Relaxed structures: In3Ga3P2Sb4

In In3Ga3P2Sb4, a fraction x of the Sb atoms was replaced by As. Every composition used one cell of 12 atoms with 4 of these sites, and the atoms and the lattice relaxed.

In3Ga3P2Sb4 (C222), relaxed in PBEsol (VASP):
{"group": "C222", "cell": {"a": 6.078, "b": 18.265, "c": 6.128}, "sites": [["Ga", "2a", 0, 0, 0], ["Ga", "4g", 0, 0.321, 0], ["In", "2c", 0, 0.5, 0.5], ["In", "4h", 0, 0.1772, 0.5], ["P", "4k", 0.25, 0.25, 0.2305], ["Sb", "8l", 0.2483, 0.4111, 0.7686]]}

In3Ga3P2Sb3As (P1), relaxed in PBEsol (VASP):
12
Lattice="2.9868 -9.0094 -0.003 3.0186 9.02 0.0042 0.0012 0.0024 6.0556" pbc="T T T"
Ga 2.95 -3.15 0.049
Ga 0.079 -0.079 0.069
P 4.483 -4.487 1.401
As 1.504 -1.627 1.397
Sb 4.518 1.596 1.404
In 2.938 -0.066 2.93
In 3.042 5.894 2.968
In 2.985 -5.809 3.077
P 1.484 -4.438 4.666
Sb 4.488 -1.571 4.658
Sb 1.532 1.553 4.66
Ga 3.016 3.24 6.031

In3Ga3P2Sb2As2 (C2), relaxed in PBEsol (VASP):
{"group": "C2", "cell": {"a": 17.784, "b": 5.935, "c": 5.983, "beta": 90.05}, "sites": [["As", "4c", 0.087, 0.2536, 0.2297], ["Ga", "2a", 0, 0.024, 0], ["Ga", "4c", 0.1752, 0.4921, 0.0127], ["In", "2b", 0, 0.4805, 0.5], ["In", "4c", 0.1736, 0.0051, 0.4812], ["P", "4c", 0.2474, 0.246, 0.7695], ["Sb", "4c", 0.0874, 0.7511, 0.7689]]}

In3Ga3P2SbAs3 (P1), relaxed in PBEsol (VASP):
12
Lattice="2.9145 -8.7852 0.0005 2.9459 8.7956 -0.0013 -0.0008 -0.0006 5.91" pbc="T T T"
Ga 5.796 -0.064 0.058
Ga 2.99 3.088 0.052
P 4.397 -4.331 1.367
As 1.455 -1.552 1.364
As 4.394 1.514 1.358
In 2.88 -5.731 2.886
In 2.98 -0.06 2.872
In 2.942 5.807 2.999
P 1.471 -4.378 4.556
As 4.369 -1.507 4.554
Sb 1.474 1.492 4.551
Ga 2.923 -3.005 5.886

In3Ga3P2As4 (C222), relaxed in r2SCAN (VASP):
{"group": "C222", "cell": {"a": 5.798, "b": 17.404, "c": 5.854}, "sites": [["As", "8l", 0.2493, 0.4148, 0.7705], ["Ga", "2a", 0, 0, 0], ["Ga", "4g", 0, 0.329, 0], ["In", "2c", 0, 0.5, 0.5], ["In", "4h", 0, 0.1699, 0.5], ["P", "4k", 0.25, 0.25, 0.2297]]}

In3Ga3P2As4 (C222), relaxed in PBEsol (VASP):
{"group": "C222", "cell": {"a": 5.785, "b": 17.364, "c": 5.834}, "sites": [["As", "8l", 0.2491, 0.4147, 0.7705], ["Ga", "2a", 0, 0, 0], ["Ga", "4g", 0, 0.3288, 0], ["In", "2c", 0, 0.5, 0.5], ["In", "4h", 0, 0.17, 0.5], ["P", "4k", 0.25, 0.25, 0.23]]}
